Crystal record: AgMn2SbTe4 (I-42m)

This crystal was modelled from AgCu2SbTe4 (I-42m) by replacing Cu by Mn.

Structure relaxed by r2SCAN in a DFT program. Relaxed separately: the hybrid HSE06 and PBEsol.

Computing times, on virtual CPUs of a shared AMD EPYC server
Method | k-points | One run
r2SCAN | 8×8×8 | 2 min on 4 CPUs
PBEsol | 8×8×8 | 2.5 min on 2 CPUs
r2SCAN (second run) | 8×8×8 | 2.1 min on 2 CPUs
HSE06 | 8×8×8 | 3.4 min on 16 CPUs
PBEsol+DMFT (w2dynamics) | 6×6×6 | not given
One run is the wall time to compute the 8-atom cell from scratch, at fixed geometry with those k-points, plus any analysis of its bands, orbitals and charges, which differs between methods. DMFT's k-points and times are for primitive cells, which can have fewer atoms, and one run covers its bands and all the iterations of its loop.

Spin-orbit coupling is left out of the properties listed below, though the crystal holds Sb and Te. The formation energy's elemental references include antiferromagnetic fcc Mn. Bulk AgMn2SbTe4 was computed with parallel spins. At its relaxed geometry under PBEsol, the lower of two antiparallel starts ends about 160 meV per magnetic atom lower, so the moment, gap and stability given are not the ground state's.

data_AgMn2SbTe4
_symmetry_space_group_name_H-M 'I-42m'
_symmetry_Int_Tables_number 121
_cell_length_a 6.509
_cell_length_b 6.509
_cell_length_c 12.98
_cell_angle_alpha 90
_cell_angle_beta 90
_cell_angle_gamma 90
loop_
_atom_site_label
_atom_site_fract_x
_atom_site_fract_y
_atom_site_fract_z
Mn1 0 0.5 0.25
Ag1 0 0 0
Sb1 0 0 0.5
Te1 0.2624 0.2624 0.3653

Mn has 4 Te at 2.75 Å; Ag has 4 Te at 2.80 Å; Sb has 4 Te at 2.98 Å.

Band gap (eV): r2SCAN gives 0.51, HSE06 gives 0.95, PBEsol gives 0.00
Formation energy (eV/atom): r2SCAN gives −0.256, HSE06 gives −0.344, PBEsol gives 0.111
Spin moment per atom (μB): r2SCAN gives 1.25, HSE06 gives 1.25, PBEsol gives 1.23
Volume per atom (Å³): r2SCAN gives 34.37, HSE06 gives 34.94, PBEsol gives 32.42
Harmonic-mean electron mass (m_e): r2SCAN gives 1.059, HSE06 gives 0.407

In r2SCAN the valence edge is mainly Te p; the conduction edge is mainly Sb p, Mn d and Te p. Dynamical mean-field theory (PBEsol+DMFT in w2dynamics; U = 6 eV and J = 0.76 eV on Mn d; a static U of 2 eV on Sb p and 2 eV on Te p) describes the paramagnet at 600 K. Such results depend on U and J, and a gap is typically 0.6 eV off. The paramagnet is an insulator, whose states are 4% Mn d just below the gap and 4% just above. It has a gap of about 1.0 eV and unscreened d moments of up to 4.8 μB.

At 0 K, r2SCAN finds it unstable against strain.